Relaxed structures: NbMo2CN2

In NbMo2CN2, one C atom in 4 was replaced by B, F or P. All runs used one cell of 24 atoms, in which the atoms and the lattice relaxed.

B substituting for C in NbMo2CN2 (P3m1), 1 in 4, relaxed in PBE:
{"group": "P3m1", "cell": {"a": 5.856, "c": 8.576}, "sites": [["B", "1a", 0, 0, 0.6569], ["C", "3d", 0.0016, 0.5008, 0.6568], ["Mo", "1c", "2/3", "1/3", 0.1692], ["Mo", "1c", "2/3", "1/3", 0.4992], ["Mo", "3d", 0.1667, 0.3335, 0.1693], ["Mo", "3d", 0.1681, 0.3362, 0.4973], ["N", "1a", 0, 0, 0.011], ["N", "1a", 0, 0, 0.332], ["N", "3d", 0.5006, 0.0011, 0.0113], ["N", "3d", 0.5008, 0.0017, 0.3301], ["Nb", "1c", "2/3", "1/3", 0.8329], ["Nb", "3d", 0.1678, 0.3356, 0.8348]]}

F substituting for C in NbMo2CN2 (P3m1), 1 in 4, relaxed in PBE:
{"group": "P3m1", "cell": {"a": 5.861, "c": 8.645}, "sites": [["C", "3d", 0.0018, 0.5009, 0.6563], ["F", "1a", 0, 0, 0.6976], ["Mo", "1c", "2/3", "1/3", 0.1665], ["Mo", "1c", "2/3", "1/3", 0.5002], ["Mo", "3d", 0.1659, 0.3317, 0.1688], ["Mo", "3d", 0.175, 0.3499, 0.4899], ["N", "1a", 0, 0, 0.0069], ["N", "1a", 0, 0, 0.3443], ["N", "3d", 0.003, 0.5015, 0.007], ["N", "3d", 0.5006, 0.0012, 0.3238], ["Nb", "1c", "2/3", "1/3", 0.8322], ["Nb", "3d", 0.1717, 0.3435, 0.8383]]}

P substituting for C in NbMo2CN2 (P3m1), 1 in 4, relaxed in PBE:
{"group": "P3m1", "cell": {"a": 5.908, "c": 8.666}, "sites": [["C", "3d", 0.0035, 0.5018, 0.6567], ["Mo", "1c", "2/3", "1/3", 0.1685], ["Mo", "1c", "2/3", "1/3", 0.4995], ["Mo", "3d", 0.1664, 0.3328, 0.1698], ["Mo", "3d", 0.1755, 0.351, 0.4918], ["N", "1a", 0, 0, 0.0131], ["N", "1a", 0, 0, 0.3252], ["N", "3d", 0.5015, 0.003, 0.0119], ["N", "3d", 0.5018, 0.0036, 0.3285], ["Nb", "1c", "2/3", "1/3", 0.8328], ["Nb", "3d", 0.1724, 0.3448, 0.8416], ["P", "1a", 0, 0, 0.66]]}
